Relaxed structures: Bi2Te3

In a sheet of Bi2Te3, every Te atom was replaced by S or Se. Each began in the structure of Bi2Te3, and the atoms and the in-plane lattice relaxed within its symmetry.

A sheet of Bi2S3, relaxed in PBE (VASP):
5
Lattice="4.0518 0 0 -2.0259 3.509 0 0 0 19.6851" pbc="T T F"
S 2.026 1.17 6.524
Bi 0 2.339 7.963
S 0 0 9.843
Bi 2.026 1.17 11.722
S 0 2.339 13.161

A sheet of Bi2Se3, relaxed in PBE (VASP):
5
Lattice="4.1845 0 0 -2.0923 3.6239 0 0 0 20.0225" pbc="T T F"
Se 2.092 1.208 6.492
Bi 0 2.416 8.057
Se 0 0 10.011
Bi 2.092 1.208 11.965
Se 0 2.416 13.531
